Relaxed structures: V2PAsS6

In V2PAsS6, every V atom was replaced by Nb, Sb or Ta. Each began in the structure of V2PAsS6, and the atoms and the lattice relaxed within its symmetry.

Nb2PAsS6 (Cm), held on the lattice of V2PAsS6, relaxed in PBE+D3(BJ) (GPAW):
{"group": "Cm", "cell": {"a": 5.977, "b": 10.654, "c": 6.451, "beta": 109.53}, "sites": [["As", "2a", 0.0893, 0, 0.2627], ["Nb", "4b", 0.4943, 0.1896, 0.9817], ["P", "2a", 0.4518, 0.5, 0.8571], ["S", "2a", 0.185, 0.5, 0.2108], ["S", "2a", 0.2438, 0, 0.7519], ["S", "4b", 0.2343, 0.3447, 0.7236], ["S", "4b", 0.2864, 0.1968, 0.2536]]}
